Relaxed structures: GeSi3O8

One point defect at a time was put into GeSi3O8: Si vacancy (site 1 of 2); O interstitial. The perfect cell has 24 atoms. Its lattice was held, and the atoms relaxed.

A neutral Si vacancy (site 1 of 2) in GeSi3O8 (Cmmm), 24-atom cell, spin-polarized, relaxed in PBE (VASP):
23
Lattice="0 6.0461 0 -6.0982 0 0 3.0491 -3.0231 5.4999" pbc="T T T"
Si 0 0 0
Si -3.049 3.023 0.003
O -4.822 3.023 0.141
O -1.277 3.023 0.141
O 0 1.212 1.284
O -3.049 1.817 1.323
Si 0 3.023 1.304
O -3.049 4.23 1.323
O 0 4.834 1.284
Si -3.049 0 1.379
O -4.244 0 2.592
O -1.854 0 2.592
Ge 0 0 2.764
Ge -3.049 3.023 2.775
O -1.122 3.023 2.756
O 1.122 3.023 2.756
Si 0 3.023 4.136
O -3.049 -1.865 4.216
O 0 -1.194 4.198
O 0 1.194 4.198
O -3.049 1.865 4.216
O -1.171 3.023 5.485
O 1.171 3.023 5.485
